Computed properties of HfTi4N4 (I4/m)

The starting structure is a calculated one from the Alexandria database (agm006043527).

Method
Structure relaxed by r2SCAN in our DFT code. Also run on that structure: the hybrid HSE06 (our DFT code). Relaxed separately: PBEsol (our DFT code) and the machine-learned potential SevenNet-0.

Computing times, on virtual CPUs of a shared AMD EPYC server
Method | k-points | One run
r2SCAN (our DFT code) | 9×9×9 | 52 s on 1 CPU
r2SCAN (VASP) | 9×9×9 | not given
PBEsol (our DFT code) | 9×9×9 | 33 s on 1 CPU
r2SCAN+SOC (our DFT code) | 9×9×9 | 1.7 min on 2 CPUs
HSE06 (our DFT code) | 9×9×9 | 56 s on 8 CPUs
SevenNet-0 | n/a | under 1 s on 1 CPU
One run is the wall time to compute the 9-atom cell from scratch, at fixed geometry with those k-points, plus any analysis of its bands, orbitals and charges, which differs between methods.

HSE06 tends to make a metal's bands too wide and its moments too large, so a GGA is often nearer to measurement. The density of states is a broadened average over interpolated bands, and can be 20% or more from the value at the Fermi level itself.

Structure
{"space_group": "I4/m (No. 87)", "abc_angstrom": [6.835, 6.835, 4.22], "angles": [90, 90, 90], "sites": [["N", "8h", 0.305, 0.1027, 0], ["Ti", "8h", 0.1848, 0.3932, 0], ["Hf", "2a", 0, 0, 0]]}

Properties
Property | r2SCAN | HSE06 | PBEsol | SevenNet-0
Formation energy (eV/atom) | −1.772 | n/a | −1.772 | −1.663
Volume per atom (Å³) | 10.95 | n/a | 10.75 | 11.07
Bulk modulus (GPa) | n/a | n/a | 249 | 239
Density of states at E_F (states/eV per atom) | 0.48 | 0.38 | 0.47 | n/a
Shear modulus (GPa) | n/a | n/a | 147 | 115
Debye temperature from elasticity (K) | n/a | n/a | 671 | 599
Highest phonon at Γ (cm⁻¹) | n/a | n/a | 589 | 513

It has no band gap in r2SCAN, and the states at the Fermi level are mainly Ti d. It has none in HSE06 either.

Stability
At 0 K, PBEsol finds no imaginary vibration at the zone centre.